Relaxed structures: TiSSe

In TiSSe, every Ti atom was replaced by V, Zr, Sn or W. Each began in the structure of TiSSe, and the atoms and the lattice relaxed within its symmetry.

ZrSSe (P-6m2), relaxed in PBE+D3(BJ) (VASP):
{"group": "P-6m2", "cell": {"a": 3.599, "c": 12.276}, "sites": [["S", "2g", 0, 0, 0.3736], ["Se", "2h", "1/3", "2/3", 0.1388], ["Zr", "1a", 0, 0, 0], ["Zr", "1d", "1/3", "2/3", 0.5]]}

SnSSe (P-6m2), held on the lattice of TiSSe, relaxed in PBE+D3(BJ) (VASP):
{"group": "P-6m2", "cell": {"a": 3.377, "c": 11.944}, "sites": [["S", "2g", 0, 0, 0.3611], ["Se", "2h", "1/3", "2/3", 0.1569], ["Sn", "1a", 0, 0, 0], ["Sn", "1d", "1/3", "2/3", 0.5]]}
